Relaxed structures: TiMo3N4

The amount of S in TiMo3N4 was varied, by putting it in place of one N atom (next to 3 Mo and 3 Ti) in cells of 32 and 8 atoms. In each cell the atoms and the lattice relaxed.

TiMo3N4 (P-6m2), relaxed in r2SCAN (VASP):
{"group": "P-6m2", "cell": {"a": 2.848, "c": 11.324}, "sites": [["Mo", "1a", 0, 0, 0], ["Mo", "2g", 0, 0, 0.2543], ["N", "2h", "1/3", "2/3", 0.1188], ["N", "2i", "2/3", "1/3", 0.3775], ["Ti", "1b", 0, 0, 0.5]]}

S substituting for N (next to 3 Mo and 3 Ti) in TiMo3N4 (P-6m2), 6.25% S, relaxed in r2SCAN (VASP):
{"group": "P3m1", "cell": {"a": 5.762, "c": 11.418}, "sites": [["Mo", "1c", "2/3", "1/3", 0.2538], ["Mo", "1c", "2/3", "1/3", 0.7469], ["Mo", "1c", "2/3", "1/3", 0.9987], ["Mo", "3d", 0.158, 0.3159, 0.7479], ["Mo", "3d", 0.1661, 0.3321, 0.9979], ["Mo", "3d", 0.1834, 0.3668, 0.2482], ["N", "1a", 0, 0, 0.6232], ["N", "1b", "1/3", "2/3", 0.1106], ["N", "1b", "1/3", "2/3", 0.8786], ["N", "3d", 0.0043, 0.5022, 0.3769], ["N", "3d", 0.3339, 0.1669, 0.1173], ["N", "3d", 0.3341, 0.1671, 0.8808], ["N", "3d", 0.5018, 0.0035, 0.6271], ["S", "1a", 0, 0, 0.3753], ["Ti", "1c", "2/3", "1/3", 0.4999], ["Ti", "3d", 0.1756, 0.3511, 0.5082]]}

S substituting for N (next to 3 Mo and 3 Ti) in TiMo3N4 (P-6m2), 6.25% S, relaxed in PBE (VASP):
{"group": "P3m1", "cell": {"a": 5.773, "c": 11.439}, "sites": [["Mo", "1c", "2/3", "1/3", 0.2537], ["Mo", "1c", "2/3", "1/3", 0.7472], ["Mo", "1c", "2/3", "1/3", 0.9987], ["Mo", "3d", 0.1612, 0.3224, 0.7481], ["Mo", "3d", 0.166, 0.3321, 0.9979], ["Mo", "3d", 0.1819, 0.3637, 0.2477], ["N", "1a", 0, 0, 0.625], ["N", "1b", "1/3", "2/3", 0.1115], ["N", "1b", "1/3", "2/3", 0.8793], ["N", "3d", 0.0039, 0.502, 0.3763], ["N", "3d", 0.334, 0.167, 0.8802], ["N", "3d", 0.3341, 0.1671, 0.1177], ["N", "3d", 0.5016, 0.0032, 0.627], ["S", "1a", 0, 0, 0.3765], ["Ti", "1c", "2/3", "1/3", 0.4996], ["Ti", "3d", 0.1752, 0.3504, 0.508]]}

S substituting for N (next to 3 Mo and 3 Ti) in TiMo3N4 (P-6m2), 25% S, relaxed in r2SCAN (VASP):
8
Lattice="2.9263 0 0 -1.4632 2.5343 0 0 0 11.8532" pbc="T T T"
N 0 1.69 1.259
Mo 0 0 2.722
S 1.463 0.845 4.481
Ti 0 0 6.22
N 1.463 0.845 7.543
Mo 0 0 8.934
N 0 1.69 10.422
Mo 0 0 11.759

S substituting for N (next to 3 Mo and 3 Ti) in TiMo3N4 (P-6m2), 25% S, relaxed in PBE (VASP):
8
Lattice="2.9325 0 0 -1.4663 2.5396 0 0 0 11.8776" pbc="T T T"
N 0 1.693 1.271
Mo 0 0 2.719
S 1.466 0.847 4.492
Ti 0 0 6.229
N 1.466 0.847 7.564
Mo 0 0 8.951
N 0 1.693 10.44
Mo 0 0 11.782
